Relaxed structures: NpSb

In NpSb, a fraction x of the Np atoms was replaced by Y. Every composition used one cell of 8 atoms with 4 of these sites, and the atoms and the lattice relaxed.

NpSb (Fm-3m), spin-polarized, relaxed in HSE06:
{"group": "Fm-3m", "cell": {"a": 6.23}, "sites": [["Np", "4a", 0, 0, 0], ["Sb", "4b", 0, 0, 0.5]]}

YNp3Sb4 (Pm-3m), spin-polarized, relaxed in r2SCAN:
{"group": "Pm-3m", "cell": {"a": 6.325}, "sites": [["Np", "3c", 0, 0.5, 0.5], ["Sb", "1b", 0.5, 0.5, 0.5], ["Sb", "3d", 0, 0, 0.5], ["Y", "1a", 0, 0, 0]]}

YNp3Sb4 (Pm-3m), spin-polarized, relaxed in HSE06:
{"group": "Pm-3m", "cell": {"a": 6.324}, "sites": [["Np", "3c", 0, 0.5, 0.5], ["Sb", "1b", 0.5, 0.5, 0.5], ["Sb", "3d", 0, 0, 0.5], ["Y", "1a", 0, 0, 0]]}

YNpSb2 (P4/mmm), spin-polarized, relaxed in r2SCAN:
{"group": "P4/mmm", "cell": {"a": 4.448, "c": 6.267}, "sites": [["Np", "1d", 0.5, 0.5, 0.5], ["Sb", "1b", 0, 0, 0.5], ["Sb", "1c", 0.5, 0.5, 0], ["Y", "1a", 0, 0, 0]]}

Y3NpSb4 (Pm-3m), spin-polarized, relaxed in r2SCAN:
{"group": "Pm-3m", "cell": {"a": 6.228}, "sites": [["Np", "1b", 0.5, 0.5, 0.5], ["Sb", "1a", 0, 0, 0], ["Sb", "3c", 0, 0.5, 0.5], ["Y", "3d", 0, 0, 0.5]]}

Y3NpSb4 (Pm-3m), spin-polarized, relaxed in HSE06:
{"group": "Pm-3m", "cell": {"a": 6.198}, "sites": [["Np", "1b", 0.5, 0.5, 0.5], ["Sb", "1a", 0, 0, 0], ["Sb", "3c", 0, 0.5, 0.5], ["Y", "3d", 0, 0, 0.5]]}
